Relaxed structures: HfO2

The amount of W in HfO2 was varied, by putting it in place of one Hf atom in cells of 48, 24 and 12 atoms. In each cell the atoms and the lattice relaxed.

HfO2 (P42/nmc), relaxed in WC (GPAW):
{"group": "P4_2/nmc", "origin": 2, "cell": {"a": 3.572, "c": 5.148}, "sites": [["Hf", "2a", 0.25, 0.75, 0.25], ["O", "4d", 0.25, 0.25, 0.4549]]}

HfO2 (P42/nmc), relaxed in SOGGA (VASP):
{"group": "P4_2/nmc", "origin": 2, "cell": {"a": 3.546, "c": 5.115}, "sites": [["Hf", "2a", 0.25, 0.75, 0.25], ["O", "4d", 0.25, 0.25, 0.454]]}

HfO2 (P42/nmc), relaxed in r2SCAN+rVV10 (our DFT code):
{"group": "P4_2/nmc", "origin": 2, "cell": {"a": 3.568, "c": 5.172}, "sites": [["Hf", "2a", 0.25, 0.75, 0.25], ["O", "4d", 0.25, 0.25, 0.4492]]}

HfO2 (P42/nmc), relaxed in CAM-B3LYP (our DFT code):
{"group": "P4_2/nmc", "origin": 2, "cell": {"a": 3.585, "c": 5.206}, "sites": [["Hf", "2a", 0.25, 0.75, 0.25], ["O", "4d", 0.25, 0.25, 0.447]]}

W substituting for Hf in HfO2 (P42/nmc), 6.25% W, spin-polarized, relaxed in HSE06 (our DFT code):
{"group": "I-42m", "cell": {"a": 10.101, "c": 10.314}, "sites": [["Hf", "2b", 0, 0, 0.5], ["Hf", "4c", 0, 0.5, 0], ["Hf", "8i", 0.2487, 0.2487, 0.9991], ["Hf", "16j", 0.0006, 0.2488, 0.2499], ["O", "8i", 0.121, 0.121, 0.898], ["O", "8i", 0.1239, 0.1239, 0.3978], ["O", "8i", 0.1268, 0.1268, 0.6485], ["O", "8i", 0.127, 0.127, 0.1451], ["O", "16j", 0.1231, 0.3758, 0.6003], ["O", "16j", 0.1277, 0.3709, 0.85], ["W", "2a", 0, 0, 0]]}

W substituting for Hf in HfO2 (P42/nmc), 6.25% W, spin-polarized, relaxed in PBEsol (our DFT code):
{"group": "I-42m", "cell": {"a": 10.077, "c": 10.28}, "sites": [["Hf", "2b", 0, 0, 0.5], ["Hf", "4c", 0, 0.5, 0], ["Hf", "8i", 0.2489, 0.2489, 0.9991], ["Hf", "16j", 0.0005, 0.2488, 0.2497], ["O", "8i", 0.1211, 0.1211, 0.8978], ["O", "8i", 0.1237, 0.1237, 0.3973], ["O", "8i", 0.1267, 0.1267, 0.1445], ["O", "8i", 0.1274, 0.1274, 0.6481], ["O", "16j", 0.1232, 0.3761, 0.6009], ["O", "16j", 0.1281, 0.3708, 0.8504], ["W", "2a", 0, 0, 0]]}

W substituting for Hf in HfO2 (P42/nmc), 6.25% W, spin-polarized, relaxed in r2SCAN (our DFT code):
{"group": "I-42m", "cell": {"a": 10.105, "c": 10.357}, "sites": [["Hf", "2b", 0, 0, 0.5], ["Hf", "4c", 0, 0.5, 0], ["Hf", "8i", 0.2485, 0.2485, 0.9992], ["Hf", "16j", 0.0008, 0.2489, 0.2503], ["O", "8i", 0.1211, 0.1211, 0.8996], ["O", "8i", 0.1244, 0.1244, 0.3998], ["O", "8i", 0.1261, 0.1261, 0.6503], ["O", "8i", 0.1277, 0.1277, 0.1472], ["O", "16j", 0.1227, 0.3751, 0.5987], ["O", "16j", 0.1271, 0.3709, 0.8484], ["W", "2a", 0, 0, 0]]}

W substituting for Hf in HfO2 (P42/nmc), 6.25% W, spin-polarized, relaxed in SOGGA (VASP):
{"group": "I-42m", "cell": {"a": 10.02, "c": 10.179}, "sites": [["Hf", "2b", 0, 0, 0.5], ["Hf", "4c", 0, 0.5, 0], ["Hf", "8i", 0.2493, 0.2493, 0.9991], ["Hf", "16j", 0.0002, 0.249, 0.2496], ["O", "8i", 0.1219, 0.1219, 0.8951], ["O", "8i", 0.1235, 0.1235, 0.395], ["O", "8i", 0.1265, 0.1265, 0.1424], ["O", "8i", 0.1276, 0.1276, 0.6457], ["O", "16j", 0.1234, 0.3763, 0.6031], ["O", "16j", 0.128, 0.3714, 0.8526], ["W", "2a", 0, 0, 0]]}

W substituting for Hf in HfO2 (P42/nmc), 6.25% W, spin-polarized, relaxed in r2SCAN+rVV10 (our DFT code):
{"group": "I-42m", "cell": {"a": 10.08, "c": 10.296}, "sites": [["Hf", "2b", 0, 0, 0.5], ["Hf", "4c", 0, 0.5, 0], ["Hf", "8i", 0.2488, 0.2488, 0.9992], ["Hf", "16j", 0.0006, 0.249, 0.25], ["O", "8i", 0.1212, 0.1212, 0.898], ["O", "8i", 0.124, 0.124, 0.398], ["O", "8i", 0.1268, 0.1268, 0.6486], ["O", "8i", 0.1274, 0.1274, 0.1455], ["O", "16j", 0.1229, 0.3757, 0.6004], ["O", "16j", 0.1276, 0.3709, 0.85], ["W", "2a", 0, 0, 0]]}

W substituting for Hf in HfO2 (P42/nmc), 6.25% W, spin-polarized, relaxed in CAM-B3LYP (our DFT code):
{"group": "I-42m", "cell": {"a": 10.125, "c": 10.36}, "sites": [["Hf", "2b", 0, 0, 0.5], ["Hf", "4c", 0, 0.5, 0], ["Hf", "8i", 0.2486, 0.2486, 0.9991], ["Hf", "16j", 0.0007, 0.2489, 0.2502], ["O", "8i", 0.1211, 0.1211, 0.899], ["O", "8i", 0.1243, 0.1243, 0.3991], ["O", "8i", 0.1261, 0.1261, 0.6496], ["O", "8i", 0.1274, 0.1274, 0.1464], ["O", "16j", 0.1229, 0.3753, 0.5992], ["O", "16j", 0.1271, 0.3711, 0.8489], ["W", "2a", 0, 0, 0]]}

W substituting for Hf in HfO2 (P42/nmc), 12.5% W, spin-polarized, relaxed in HSE06 (our DFT code):
{"group": "I-4m2", "cell": {"a": 7.139, "c": 10.229}, "sites": [["Hf", "2b", 0, 0, 0.5], ["Hf", "4f", 0, 0.5, 0.0002], ["Hf", "8h", 0.2498, 0.2502, 0.75], ["O", "8i", 0, 0.2377, 0.1046], ["O", "8i", 0, 0.2408, 0.6057], ["O", "8i", 0, 0.2624, 0.8564], ["O", "8i", 0, 0.2666, 0.3542], ["W", "2a", 0, 0, 0]]}

W substituting for Hf in HfO2 (P42/nmc), 12.5% W, spin-polarized, relaxed in PBEsol (our DFT code):
{"group": "I-4m2", "cell": {"a": 7.124, "c": 10.204}, "sites": [["Hf", "2b", 0, 0, 0.5], ["Hf", "4f", 0, 0.5, 0.0002], ["Hf", "8h", 0.2498, 0.2502, 0.75], ["O", "8i", 0, 0.2381, 0.1044], ["O", "8i", 0, 0.2411, 0.6057], ["O", "8i", 0, 0.2619, 0.8566], ["O", "8i", 0, 0.2666, 0.3539], ["W", "2a", 0, 0, 0]]}

W substituting for Hf in HfO2 (P42/nmc), 12.5% W, spin-polarized, relaxed in r2SCAN (our DFT code):
{"group": "I-4m2", "cell": {"a": 7.142, "c": 10.285}, "sites": [["Hf", "2b", 0, 0, 0.5], ["Hf", "4f", 0, 0.5, 0], ["Hf", "8h", 0.2498, 0.2502, 0.75], ["O", "8i", 0, 0.2395, 0.1019], ["O", "8i", 0, 0.2425, 0.6028], ["O", "8i", 0, 0.2613, 0.8536], ["O", "8i", 0, 0.2646, 0.3515], ["W", "2a", 0, 0, 0]]}

W substituting for Hf in HfO2 (P42/nmc), 12.5% W, spin-polarized, relaxed in SOGGA (VASP):
{"group": "I-4m2", "cell": {"a": 7.085, "c": 10.108}, "sites": [["Hf", "2b", 0, 0, 0.5], ["Hf", "4f", 0, 0.5, 0.0004], ["Hf", "8h", 0.25, 0.25, 0.25], ["O", "8i", 0, 0.2386, 0.108], ["O", "8i", 0, 0.2405, 0.6084], ["O", "8i", 0, 0.2617, 0.8592], ["O", "8i", 0, 0.2664, 0.3567], ["W", "2a", 0, 0, 0]]}

W substituting for Hf in HfO2 (P42/nmc), 12.5% W, spin-polarized, relaxed in r2SCAN+rVV10 (our DFT code):
{"group": "I-4m2", "cell": {"a": 7.126, "c": 10.221}, "sites": [["Hf", "2b", 0, 0, 0.5], ["Hf", "4f", 0, 0.5, 0.0002], ["Hf", "8h", 0.2498, 0.2502, 0.75], ["O", "8i", 0, 0.2384, 0.1042], ["O", "8i", 0, 0.2412, 0.605], ["O", "8i", 0, 0.2624, 0.8557], ["O", "8i", 0, 0.2662, 0.3535], ["W", "2a", 0, 0, 0]]}

W substituting for Hf in HfO2 (P42/nmc), 12.5% W, spin-polarized, relaxed in CAM-B3LYP (our DFT code):
{"group": "I-4m2", "cell": {"a": 7.155, "c": 10.285}, "sites": [["Hf", "2b", 0, 0, 0.5], ["Hf", "4f", 0, 0.5, 0.0001], ["Hf", "8h", 0.2498, 0.2502, 0.75], ["O", "8i", 0, 0.2392, 0.1028], ["O", "8i", 0, 0.2423, 0.6037], ["O", "8i", 0, 0.261, 0.8545], ["O", "8i", 0, 0.2644, 0.3525], ["W", "2a", 0, 0, 0]]}

W substituting for Hf in HfO2 (P42/nmc), 25% W, spin-polarized, relaxed in HSE06 (our DFT code) (doubtful):
{"group": "I-42m", "cell": {"a": 5.028, "c": 10.182}, "sites": [["Hf", "2b", 0, 0, 0.5], ["Hf", "4d", 0, 0.5, 0.25], ["O", "8i", 0.2412, 0.2412, 0.106], ["O", "8i", 0.2419, 0.2419, 0.3577], ["W", "2a", 0, 0, 0]]}

W substituting for Hf in HfO2 (P42/nmc), 25% W, spin-polarized, relaxed in PBEsol (our DFT code):
{"group": "I-42m", "cell": {"a": 5.018, "c": 10.155}, "sites": [["Hf", "2b", 0, 0, 0.5], ["Hf", "4d", 0, 0.5, 0.25], ["O", "8i", 0.2418, 0.2418, 0.1062], ["O", "8i", 0.243, 0.243, 0.358], ["W", "2a", 0, 0, 0]]}

W substituting for Hf in HfO2 (P42/nmc), 25% W, spin-polarized, relaxed in r2SCAN (our DFT code):
{"group": "I-42m", "cell": {"a": 5.036, "c": 10.251}, "sites": [["Hf", "2b", 0, 0, 0.5], ["Hf", "4d", 0, 0.5, 0.25], ["O", "8i", 0.2373, 0.2373, 0.3541], ["O", "8i", 0.24, 0.24, 0.103], ["W", "2a", 0, 0, 0]]}

W substituting for Hf in HfO2 (P42/nmc), 25% W, spin-polarized, relaxed in WC (GPAW):
{"group": "I-42m", "cell": {"a": 5.023, "c": 10.135}, "sites": [["Hf", "2b", 0, 0, 0.5], ["Hf", "4d", 0, 0.5, 0.25], ["O", "8i", 0.2415, 0.2415, 0.1084], ["O", "8i", 0.2435, 0.2435, 0.3603], ["W", "2a", 0, 0, 0]]}

W substituting for Hf in HfO2 (P42/nmc), 25% W, spin-polarized, relaxed in SOGGA (VASP):
{"group": "I-42m", "cell": {"a": 4.993, "c": 10.056}, "sites": [["Hf", "2b", 0, 0, 0.5], ["Hf", "4d", 0, 0.5, 0.25], ["O", "8i", 0.2449, 0.2449, 0.1103], ["O", "8i", 0.2473, 0.2473, 0.3617], ["W", "2a", 0, 0, 0]]}

W substituting for Hf in HfO2 (P42/nmc), 25% W, spin-polarized, relaxed in r2SCAN+rVV10 (our DFT code):
{"group": "I-42m", "cell": {"a": 5.023, "c": 10.189}, "sites": [["Hf", "2b", 0, 0, 0.5], ["Hf", "4d", 0, 0.5, 0.25], ["O", "8i", 0.2401, 0.2401, 0.3563], ["O", "8i", 0.241, 0.241, 0.105], ["W", "2a", 0, 0, 0]]}

W substituting for Hf in HfO2 (P42/nmc), 25% W, spin-polarized, relaxed in CAM-B3LYP (our DFT code):
{"group": "I-42m", "cell": {"a": 5.043, "c": 10.237}, "sites": [["Hf", "2b", 0, 0, 0.5], ["Hf", "4d", 0, 0.5, 0.25], ["O", "8i", 0.2399, 0.2399, 0.3559], ["O", "8i", 0.2407, 0.2407, 0.1045], ["W", "2a", 0, 0, 0]]}
